Relaxed structures: NaSnGaF6

In NaSnGaF6, every Na atom was replaced by Li, K or Ag. Each began in the structure of NaSnGaF6, and the atoms and the lattice relaxed within its symmetry.

NaSnGaF6 (P312), relaxed in mBEEF (VASP):
{"group": "P312", "cell": {"a": 5.517, "c": 4.974}, "sites": [["F", "6l", 0.0478, 0.379, 0.2163], ["Ga", "1c", "1/3", "2/3", 0], ["Na", "1a", 0, 0, 0], ["Sn", "1f", "2/3", "1/3", 0.5]]}

LiSnGaF6 (P312), relaxed in PBEsol (our DFT code):
{"group": "P312", "cell": {"a": 5.177, "c": 5.11}, "sites": [["F", "6l", 0.0421, 0.3508, 0.2102], ["Ga", "1c", "1/3", "2/3", 0], ["Li", "1a", 0, 0, 0], ["Sn", "1f", "2/3", "1/3", 0.5]]}

LiSnGaF6 (P312), relaxed in mBEEF (VASP):
{"group": "P312", "cell": {"a": 5.16, "c": 5.18}, "sites": [["F", "6l", 0.0425, 0.3487, 0.2072], ["Ga", "1c", "1/3", "2/3", 0], ["Li", "1a", 0, 0, 0], ["Sn", "1f", "2/3", "1/3", 0.5]]}

KSnGaF6 (P312), unstable to distortion according to a learned potential, relaxed in PBEsol (our DFT code):
{"group": "P312", "cell": {"a": 5.803, "c": 4.88}, "sites": [["F", "6l", 0.0486, 0.4121, 0.2268], ["Ga", "1c", "1/3", "2/3", 0], ["K", "1a", 0, 0, 0], ["Sn", "1f", "2/3", "1/3", 0.5]]}

KSnGaF6 (P312), unstable to distortion according to a learned potential, relaxed in mBEEF (VASP):
{"group": "P312", "cell": {"a": 5.864, "c": 4.884}, "sites": [["F", "6l", 0.051, 0.4147, 0.2265], ["Ga", "1c", "1/3", "2/3", 0], ["K", "1a", 0, 0, 0], ["Sn", "1f", "2/3", "1/3", 0.5]]}

AgSnGaF6 (P312), relaxed in PBEsol (our DFT code):
{"group": "P312", "cell": {"a": 5.666, "c": 4.887}, "sites": [["Ag", "1a", 0, 0, 0], ["F", "6l", 0.0475, 0.3984, 0.2244], ["Ga", "1c", "1/3", "2/3", 0], ["Sn", "1f", "2/3", "1/3", 0.5]]}

AgSnGaF6 (P312), relaxed in mBEEF (VASP):
{"group": "P312", "cell": {"a": 5.747, "c": 4.886}, "sites": [["Ag", "1a", 0, 0, 0], ["F", "6l", 0.0505, 0.4022, 0.2242], ["Ga", "1c", "1/3", "2/3", 0], ["Sn", "1f", "2/3", "1/3", 0.5]]}

AgSnGaF6 (P312), held on the lattice of NaSnGaF6, relaxed in r2SCAN (our DFT code):
{"group": "P312", "cell": {"a": 5.488, "c": 4.946}, "sites": [["Ag", "1a", 0, 0, 0], ["F", "6l", 0.0466, 0.3989, 0.2257], ["Ga", "1c", "1/3", "2/3", 0], ["Sn", "1f", "2/3", "1/3", 0.5]]}

AgSnGaF6 (P312), held on the lattice of NaSnGaF6, relaxed in PBEsol (our DFT code):
{"group": "P312", "cell": {"a": 5.505, "c": 4.943}, "sites": [["Ag", "1a", 0, 0, 0], ["F", "6l", 0.045, 0.3968, 0.2263], ["Ga", "1c", "1/3", "2/3", 0], ["Sn", "1f", "2/3", "1/3", 0.5]]}

AgSnGaF6 (P312), held on the lattice of NaSnGaF6, relaxed in mBEEF (VASP):
{"group": "P312", "cell": {"a": 5.517, "c": 4.974}, "sites": [["Ag", "1a", 0, 0, 0], ["F", "6l", 0.0463, 0.4003, 0.2251], ["Ga", "1c", "1/3", "2/3", 0], ["Sn", "1f", "2/3", "1/3", 0.5]]}
